Relaxed structures: TiWCS

In TiWCS, one W atom in 8 was replaced by Mo or Ta. All runs used one cell of 32 atoms, in which the atoms and the lattice relaxed.

Mo substituting for W in TiWCS (P-6m2), 1 in 8, relaxed in PBEsol (VASP):
{"group": "P3m1", "cell": {"a": 6.335, "c": 11.355}, "sites": [["C", "1b", "1/3", "2/3", 0.2483], ["C", "1b", "1/3", "2/3", 0.7404], ["C", "3d", 0.3334, 0.1667, 0.2574], ["C", "3d", 0.3341, 0.1671, 0.7464], ["Mo", "1a", 0, 0, 0.162], ["S", "1a", 0, 0, 0.4999], ["S", "1c", "2/3", "1/3", 0.0014], ["S", "3d", 0.0007, 0.5003, 0.5], ["S", "3d", 0.167, 0.334, 0.9985], ["Ti", "1c", "2/3", "1/3", 0.3551], ["Ti", "1c", "2/3", "1/3", 0.6509], ["Ti", "3d", 0.1652, 0.3303, 0.6484], ["Ti", "3d", 0.1679, 0.3358, 0.3502], ["W", "1a", 0, 0, 0.8405], ["W", "3d", 0.0074, 0.5037, 0.8387], ["W", "3d", 0.5057, 0.0115, 0.1609]]}

Ta substituting for W in TiWCS (P-6m2), 1 in 8, relaxed in PBEsol (VASP):
{"group": "P3m1", "cell": {"a": 6.349, "c": 11.347}, "sites": [["C", "1b", "1/3", "2/3", 0.2576], ["C", "1b", "1/3", "2/3", 0.7463], ["C", "3d", 0.3326, 0.1663, 0.7448], ["C", "3d", 0.3336, 0.1668, 0.2554], ["S", "1a", 0, 0, 0.4999], ["S", "1c", "2/3", "1/3", 0.9989], ["S", "3d", 0.0001, 0.5, 0.5006], ["S", "3d", 0.1699, 0.3398, 0.0009], ["Ta", "1a", 0, 0, 0.1522], ["Ti", "1c", "2/3", "1/3", 0.3503], ["Ti", "1c", "2/3", "1/3", 0.6477], ["Ti", "3d", 0.1661, 0.3322, 0.3517], ["Ti", "3d", 0.1669, 0.3337, 0.6489], ["W", "1a", 0, 0, 0.8395], ["W", "3d", 0.0037, 0.5019, 0.1621], ["W", "3d", 0.5013, 0.0026, 0.838]]}
